Relaxed structures: CrMoN2

In CrMoN2, every Mo atom was replaced by Ti or W. Each began in the structure of CrMoN2, and the atoms and the lattice relaxed within its symmetry.

CrWN2 (P63/mmc), relaxed in PBE (GPAW) (doubtful):
{"group": "P6_3/mmc", "cell": {"a": 2.829, "c": 10.775}, "sites": [["Cr", "2a", 0, 0, 0], ["N", "4f", "1/3", "2/3", 0.1225], ["W", "2b", 0, 0, 0.25]]}

CrTiN2 (P63/mmc), held on the lattice of CrMoN2, spin-polarized, relaxed in PBE (GPAW):
{"group": "P6_3/mmc", "cell": {"a": 2.813, "c": 10.724}, "sites": [["Cr", "2a", 0, 0, 0], ["N", "4f", "1/3", "2/3", 0.1185], ["Ti", "2b", 0, 0, 0.25]]}
